Relaxed structures: Fe2CoNi

In Fe2CoNi, every Fe atom was replaced by Mn or Mo. Each began in the structure of Fe2CoNi, and the atoms and the lattice relaxed within its symmetry.

Mo2CoNi (Pmmm), held on the lattice of Fe2CoNi, relaxed in PBEsol (VASP):
{"group": "Pmmm", "cell": {"a": 2.474, "b": 3.491, "c": 4.978}, "sites": [["Co", "1f", 0.5, 0.5, 0], ["Mo", "2q", 0, 0, 0.2474], ["Ni", "1h", 0.5, 0.5, 0.5]]}
